Relaxed structures: FeBr3

One point defect at a time was put into FeBr3: Fe vacancy; Br interstitial. The perfect cell has 32 atoms. Its lattice was held, and the atoms relaxed.

FeBr3 (R-3), spin-polarized, relaxed in rev-vdW-DF2 (VASP):
{"group": "R-3", "cell": {"a": 6.4, "c": 17.791}, "sites": [["Br", "18f", 0.0033, 0.6527, 0.0811], ["Fe", "6c", 0, 0, 0.3252]]}

A neutral Fe vacancy in FeBr3 (R-3), 32-atom cell, spin-polarized, relaxed in rev-vdW-DF2 (VASP):
{"group": "R3", "cell": {"a": 12.8, "c": 17.791}, "sites": [["Br", "9b", 0.0022, 0.6856, 0.9251], ["Br", "9b", 0.0024, 0.8248, 0.077], ["Br", "9b", 0.0029, 0.1739, 0.925], ["Br", "9b", 0.0153, 0.3477, 0.7408], ["Br", "9b", 0.023, 0.8422, 0.7429], ["Br", "9b", 0.0232, 0.1888, 0.5807], ["Br", "9b", 0.1745, 0.0196, 0.2568], ["Br", "9b", 0.1779, 0.6902, 0.0821], ["Fe", "3a", 0, 0, 0.3376], ["Fe", "9b", 0.0047, 0.5012, 0.3312], ["Fe", "9b", 0.0068, 0.5021, 0.6677]]}

A neutral Br interstitial in FeBr3 (R-3), 32-atom cell, spin-polarized, relaxed in rev-vdW-DF2 (VASP):
33
Lattice="0 -7.3902 -5.9302 -6.4001 3.6951 -5.9302 6.4001 3.6951 -5.9302" pbc="T T T"
Br -4.232 -2.423 -13.629
Br 0.99 1.911 -13.262
Br 1.058 -1.741 -13.241
Br -2.015 -0.026 -13.1
Fe 3.083 -1.894 -11.799
Fe 0.086 0.135 -11.82
Fe -0.08 3.723 -11.783
Fe -2.997 -1.842 -11.498
Br -4.105 -3.738 -10.387
Br 2.171 -3.729 -10.377
Br -4.404 -0.145 -10.437
Br 2.061 3.777 -10.387
Br -1.119 5.533 -10.4
Br 5.174 -1.734 -10.34
Br 2.02 -0.086 -10.292
Br -0.984 1.909 -10.347
Br -1.013 -1.785 -10.229
Br 0.036 -4.94 -7.68
Br -2.153 0.045 -7.434
Br 4.344 0.124 -7.38
Br -5.285 1.758 -7.358
Br 1.141 1.843 -7.441
Br 0.909 -1.816 -7.282
Br -1.919 3.588 -7.287
Br 4.098 3.731 -7.327
Br -2.37 -3.549 -7.182
Fe 0.002 0.109 -6.118
Fe -3.262 1.755 -5.95
Fe 3.191 1.836 -5.911
Fe -0.214 -3.505 -5.59
Br 2.118 -0.012 -4.679
Br -1.113 1.702 -4.611
Br -1.05 -1.694 -4.341
